Relaxed structures: SnGeS2Se2

One point defect at a time was put into SnGeS2Se2: Se vacancy; Sn vacancy. The perfect cell has 36 atoms. Its lattice was held, and the atoms relaxed.

A neutral Se vacancy in SnGeS2Se2 (C2/m), 36-atom cell, relaxed in r2SCAN+D3(BJ) (VASP):
35
Lattice="-4.0371 -5.4401 -5.7297 4.0371 -5.4401 5.7297 -9.5393 5.4401 5.5475" pbc="T T T"
Ge -5.459 -3.63 -2.928
Se -7.774 -3.519 -1.758
S -4.661 -5.44 -1.411
S -4.629 -1.678 -1.404
Sn -0.055 0 0.013
Sn -6.695 -1.908 0.054
S -8.954 -1.806 1.175
S -2.248 0 1.321
S -2.175 -7.097 1.376
S -2.175 -3.783 1.376
Se 1.089 -5.44 1.617
Se -5.812 0 1.62
Se 0.902 -9.055 1.69
Se -5.824 -3.704 1.658
Se 0.902 -1.825 1.69
Ge -1.051 -5.44 2.692
Ge -8.2 0 2.702
Ge -8.179 -3.644 2.757
Ge -1.421 -1.81 2.801
Se -10.515 -3.628 3.826
Se -10.496 0 3.826
Se -10.515 3.628 3.826
Se -3.737 -1.921 3.972
S -7.385 -5.44 4.231
S -7.368 -1.842 4.205
S -7.368 1.842 4.205
S -0.592 -3.762 4.326
Sn -9.551 -1.828 5.502
Sn -9.551 1.828 5.502
Sn -2.801 0 5.603
Sn -2.658 -3.532 5.784
S -4.917 -3.635 6.905
S -4.947 0 6.968
Se -1.787 -1.736 7.387
Ge -4.142 -1.796 8.486

A neutral Se vacancy in SnGeS2Se2 (C2/m), 36-atom cell, relaxed in rev-vdW-DF2 (VASP):
35
Lattice="-3.9409 -5.4937 -5.7268 3.9409 -5.4937 5.7268 -9.4686 5.4937 5.655" pbc="T T T"
Ge -5.368 -3.671 -2.901
Se -7.71 -3.556 -1.737
S -4.555 -5.494 -1.362
S -4.511 -1.699 -1.36
Sn -0.043 0 0.012
Sn -6.615 -1.916 0.107
S -8.902 -1.809 1.247
S -2.266 0 1.326
S -2.202 -7.171 1.391
S -2.202 -3.816 1.391
Se 1.11 -5.494 1.628
Se 0.924 -9.142 1.714
Se -5.734 -3.747 1.729
Se 0.924 -1.845 1.714
Se -5.714 0 1.724
Ge -1.054 -5.494 2.721
Ge -8.103 -3.681 2.835
Ge -1.427 -1.823 2.826
Ge -8.125 0 2.789
Se -10.466 -3.666 3.912
Se -10.45 0 3.909
Se -10.466 3.666 3.912
Se -3.769 -1.937 3.99
S -7.282 -5.494 4.326
S -7.276 -1.85 4.304
S -7.276 1.85 4.304
S -0.57 -3.794 4.366
Sn -9.485 -1.846 5.609
Sn -2.826 0 5.648
Sn -9.485 1.846 5.609
Sn -2.674 -3.578 5.834
S -4.961 -3.684 6.974
S -4.993 0 7.024
Se -1.793 -1.747 7.456
Ge -4.162 -1.813 8.561

A neutral Sn vacancy in SnGeS2Se2 (C2/m), 36-atom cell, relaxed in r2SCAN+D3(BJ) (VASP) (doubtful: the cell, or its vacuum, may be too small for this result):
{"group": "C2/m", "cell": {"a": 14.018, "b": 10.88, "c": 12.548, "beta": 118.82}, "sites": [["Ge", "4i", 0.0213, 0.5, 0.7574], ["Ge", "8j", 0.0331, 0.1592, 0.7659], ["S", "4i", 0.0447, 0, 0.1767], ["S", "4i", 0.1387, 0, 0.7275], ["S", "8j", 0.0922, 0.3141, 0.2225], ["S", "8j", 0.1275, 0.3408, 0.7278], ["Se", "4i", 0.122, 0.5, 0.4612], ["Se", "4i", 0.1284, 0.5, 0.9865], ["Se", "8j", 0.1155, 0.1651, 0.4575], ["Se", "8j", 0.1779, 0.1796, 0.9908], ["Sn", "2c", 0, 0, 0.5], ["Sn", "4g", 0, 0.3273, 0], ["Sn", "4h", 0, 0.3331, 0.5]]}

A neutral Sn vacancy in SnGeS2Se2 (C2/m), 36-atom cell, relaxed in rev-vdW-DF2 (VASP) (doubtful: the cell, or its vacuum, may be too small for this result):
{"group": "C2/m", "cell": {"a": 13.904, "b": 10.987, "c": 12.653, "beta": 119.56}, "sites": [["Ge", "4i", 0.0212, 0.5, 0.7585], ["Ge", "8j", 0.0321, 0.1596, 0.764], ["S", "4i", 0.0477, 0, 0.1783], ["S", "4i", 0.1422, 0, 0.7296], ["S", "8j", 0.0953, 0.3178, 0.2271], ["S", "8j", 0.1318, 0.3408, 0.7299], ["Se", "4i", 0.1259, 0.5, 0.4645], ["Se", "4i", 0.1337, 0.5, 0.9921], ["Se", "8j", 0.1197, 0.1653, 0.4603], ["Se", "8j", 0.1783, 0.1774, 0.9924], ["Sn", "2c", 0, 0, 0.5], ["Sn", "4g", 0, 0.3257, 0], ["Sn", "4h", 0, 0.3338, 0.5]]}
